MgMo2Au3 (P4/mmm)

This crystal was built from MgMo2Rh3 (P4/mmm) by replacing Rh by Au.

Structure relaxed by r2SCAN in our DFT code. Relaxed separately: the hybrid HSE06 (our DFT code).

Computing times, on virtual CPUs of a shared AMD EPYC server
Method | k-points | One run
r2SCAN (our DFT code) | 13×13×3 | 35 s on 1 CPU
r2SCAN+SOC (our DFT code) | 13×13×3 | 84 s on 1 CPU
MS-B86bl (VASP) | 13×13×3 | not given
HSE06 (our DFT code) | 11×11×3 | 57 s on 6 CPUs
One run is the wall time to compute the 6-atom cell from scratch, at fixed geometry with those k-points, plus any analysis of its bands, orbitals and charges, which differs between methods.

A machine-learned potential finds that this structure, once disturbed, distorts and gains at least 33 meV per atom. The plasma energy is the unscreened one, from the bands' slopes on the Fermi surface, which was sampled on a fine grid of its own, and not on the k-mesh. It is not the plasmon's energy, which is shifted by transitions between bands. Among metals that have been measured, Drude fits to optical data mostly come within 10% of such values for simple and noble metals. They are up to about 40% lower for transition metals and their compounds, and lower still for strongly correlated ones. The mean over directions is a root mean square, and can be far from the value in any one direction: here the values in the basal plane and along c differ by a factor of up to 2.0. Spin-orbit coupling can matter with Au: in tests on metals with 5d elements, it lowered the plasma energy by 5% typically and 17% at most. The product ρλ of resistivity and mean free path follows from the Fermi surface alone, which was sampled on a fine grid of its own, and not on the k-mesh. It assumes one mean free path λ for all electrons, and gives neither ρ nor λ by itself. The smaller it is, the less resistivity a thin film's or wire's surfaces add. As a guide to real films it is rough: among metals that have been measured, fits to resistivity against thickness match it for some, and are larger for most, at times tenfold. The mean over directions is a harmonic one, and can be far from the value in any one direction: here the values in the basal plane and along c differ by a factor of up to 3.9. Spin-orbit coupling can matter with Au: in tests on W and Pt, it raised ρλ by 10 to 25%. HSE06 tends to make a metal's bands too wide and its moments too large, so a GGA is often nearer to measurement.

{"space_group": "P4/mmm (No. 123)", "abc_angstrom": [2.783, 2.783, 12.702], "angles": [90, 90, 90], "sites": [["Mg", "1a", 0, 0, 0], ["Mo", "2g", 0, 0, 0.332], ["Au", "1d", 0.5, 0.5, 0.5], ["Au", "2h", 0.5, 0.5, 0.1647]]}

At 0 K, PBEsol in our DFT code finds no imaginary vibration at the zone centre, though the machine-learned potential SevenNet-l3i5 finds it unstable, with imaginary vibration in a supercell of 24 atoms (down to 88i cm⁻¹). In r2SCAN it is unstable against its elements.

Formation energy (eV/atom): r2SCAN gives 0.059, HSE06 gives 0.140
Volume per atom (Å³): r2SCAN gives 16.39, HSE06 gives 16.29
Drude plasma energy (mean over directions), in eV: r2SCAN gives 5.92
Resistivity times mean free path, ρλ (mean over directions), in 10⁻¹⁶ Ω m²: r2SCAN gives 8.92

It has no band gap in r2SCAN, and the states at the Fermi level are mainly Mo d. It has none in HSE06 either.